Computed properties of Sr2LaRu3O9 (P-3m1)

Sr2LaRu3O9 was modelled from Sr2LaFe3O9 (P-3m1) by replacing Fe by Ru.

Method
The geometry is from r2SCAN (500 eV cutoff) under symmetry constraints. Values from PBEsol follow a separate relaxation.

Computing times, on virtual CPUs of a shared AMD EPYC server
Method | k-points | One run
r2SCAN | 7×7×5 | 2.3 min on 1 CPU
PBEsol | 7×7×5 | 91 s on 1 CPU
r2SCAN+rVV10 | 7×7×5 | 87 s on 4 CPUs
HSE06 | 7×7×5 | 79 s on 16 CPUs
One run is the wall time to compute the 15-atom cell from scratch, at fixed geometry with those k-points, plus any analysis of its bands, orbitals and charges, which differs between methods.

A machine-learned potential finds that this structure, once disturbed, distorts and gains at least 48 meV per atom. r2SCAN tends to overstate a metal's moments. r2SCAN often misses the gap of magnetic compounds like this one. The density of states is a broadened average over interpolated bands, and can be 20% or more from the value at the Fermi level itself. Bulk Sr2LaRu3O9 was computed with parallel spins. At its relaxed geometry under PBEsol, one antiparallel start ends within 15 meV per magnetic atom, so the true order is left open. That test may not hold for r2SCAN, which finds much larger moments.

Structure
{"space_group": "P-3m1 (No. 164)", "abc_angstrom": [5.589, 5.589, 6.825], "angles": [90, 90, 120], "sites": [["O", "3e", 0, 0.5, 0], ["O", "6i", 0.3244, 0.1622, 0.3237], ["Ru", "1b", 0, 0, 0.5], ["Ru", "2d", 0.6667, 0.3333, 0.168], ["Sr", "2d", 0.3333, 0.6667, 0.3321], ["La", "1a", 0, 0, 0]]}

Properties
Method | Formation energy (eV/atom) | Spin moment per atom (μB) | Volume per atom (Å³) | Density of states within 0.4 eV of E_F (states/eV per atom)
r2SCAN | −2.120 | 0.34 | 12.31 | 0.36
PBEsol | −1.937 | 0.27 | 12.04 | 0.60

It has no band gap in r2SCAN, and the states at the Fermi level are mainly Ru d and O p. PBEsol+DMFT in the program w2dynamics has no result, as it moved more charge than its fixed density allows.

Stability
At 0 K, r2SCAN finds it unstable, with imaginary vibration at the zone centre (down to 188i cm⁻¹).